Relaxed structures: NbW2MoTe8

One point defect at a time was put into NbW2MoTe8: Nb-on-Te antisite (site 4 of 8); Mo-on-W antisite (site 1 of 2). The perfect cell has 36 atoms. Its lattice was held, and the atoms relaxed.

A neutral Nb-on-Te antisite (site 4 of 8) in NbW2MoTe8 (P3m1), 36-atom cell, relaxed in r2SCAN+rVV10:
{"group": "P31m", "cell": {"a": 6.193, "c": 28.268}, "sites": [["Mo", "1a", 0, 0, 0.3754], ["Mo", "2b", "1/3", "2/3", 0.3751], ["Nb", "1a", 0, 0, 0.6952], ["Nb", "3c", 0, 0.6669, 0.1236], ["Te", "1a", 0, 0, 0.0576], ["Te", "1a", 0, 0, 0.1895], ["Te", "1a", 0, 0, 0.5585], ["Te", "2b", "1/3", "2/3", 0.0577], ["Te", "2b", "1/3", "2/3", 0.1894], ["Te", "2b", "1/3", "2/3", 0.5687], ["Te", "2b", "1/3", "2/3", 0.6909], ["Te", "3c", 0, 0.6649, 0.9354], ["Te", "3c", 0, 0.6657, 0.4383], ["Te", "3c", 0, 0.667, 0.312], ["Te", "3c", 0, 0.6706, 0.8088], ["W", "1a", 0, 0, 0.8727], ["W", "2b", "1/3", "2/3", 0.8714], ["W", "3c", 0, 0.7064, 0.63]]}

A neutral Nb-on-Te antisite (site 4 of 8) in NbW2MoTe8 (P3m1), 36-atom cell, relaxed in rVV10:
{"group": "P31m", "cell": {"a": 6.288, "c": 28.368}, "sites": [["Mo", "1a", 0, 0, 0.6243], ["Mo", "2b", "1/3", "2/3", 0.6246], ["Nb", "1a", 0, 0, 0.3052], ["Nb", "3c", 0, 0.3331, 0.8759], ["Te", "1a", 0, 0, 0.4436], ["Te", "1a", 0, 0, 0.8093], ["Te", "1a", 0, 0, 0.9428], ["Te", "2b", "1/3", "2/3", 0.3091], ["Te", "2b", "1/3", "2/3", 0.4331], ["Te", "2b", "1/3", "2/3", 0.8094], ["Te", "2b", "1/3", "2/3", 0.9426], ["Te", "3c", 0, 0.3296, 0.1919], ["Te", "3c", 0, 0.3329, 0.6886], ["Te", "3c", 0, 0.3345, 0.5606], ["Te", "3c", 0, 0.3349, 0.0634], ["W", "1a", 0, 0, 0.1271], ["W", "2b", "1/3", "2/3", 0.1283], ["W", "3c", 0, 0.2933, 0.3708]]}

A neutral Mo-on-W antisite (site 1 of 2) in NbW2MoTe8 (P3m1), 36-atom cell, relaxed in r2SCAN+rVV10:
{"group": "P31m", "cell": {"a": 6.193, "c": 28.268}, "sites": [["Mo", "1a", 0, 0, 0.3751], ["Mo", "1a", 0, 0, 0.8749], ["Mo", "2b", "1/3", "2/3", 0.3751], ["Nb", "3c", 0, 0.6666, 0.1252], ["Te", "1a", 0, 0, 0.0593], ["Te", "1a", 0, 0, 0.1911], ["Te", "1a", 0, 0, 0.5617], ["Te", "1a", 0, 0, 0.688], ["Te", "2b", "1/3", "2/3", 0.0593], ["Te", "2b", "1/3", "2/3", 0.1911], ["Te", "2b", "1/3", "2/3", 0.5617], ["Te", "2b", "1/3", "2/3", 0.6881], ["Te", "3c", 0, 0.6666, 0.9379], ["Te", "3c", 0, 0.6667, 0.4382], ["Te", "3c", 0, 0.6667, 0.3121], ["Te", "3c", 0, 0.6669, 0.8117], ["W", "2b", "1/3", "2/3", 0.8748], ["W", "3c", 0, 0.6666, 0.6249]]}

A neutral Mo-on-W antisite (site 1 of 2) in NbW2MoTe8 (P3m1), 36-atom cell, relaxed in rVV10:
{"group": "P31m", "cell": {"a": 6.288, "c": 28.368}, "sites": [["Mo", "1a", 0, 0, 0.1252], ["Mo", "1a", 0, 0, 0.6248], ["Mo", "2b", "1/3", "2/3", 0.6248], ["Nb", "3c", 0, 0.3334, 0.8748], ["Te", "1a", 0, 0, 0.3111], ["Te", "1a", 0, 0, 0.4392], ["Te", "1a", 0, 0, 0.8082], ["Te", "1a", 0, 0, 0.9414], ["Te", "2b", "1/3", "2/3", 0.3111], ["Te", "2b", "1/3", "2/3", 0.4392], ["Te", "2b", "1/3", "2/3", 0.8082], ["Te", "2b", "1/3", "2/3", 0.9415], ["Te", "3c", 0, 0.333, 0.0612], ["Te", "3c", 0, 0.3332, 0.1892], ["Te", "3c", 0, 0.3333, 0.6887], ["Te", "3c", 0, 0.3333, 0.5609], ["W", "2b", "1/3", "2/3", 0.1252], ["W", "3c", 0, 0.3334, 0.3751]]}
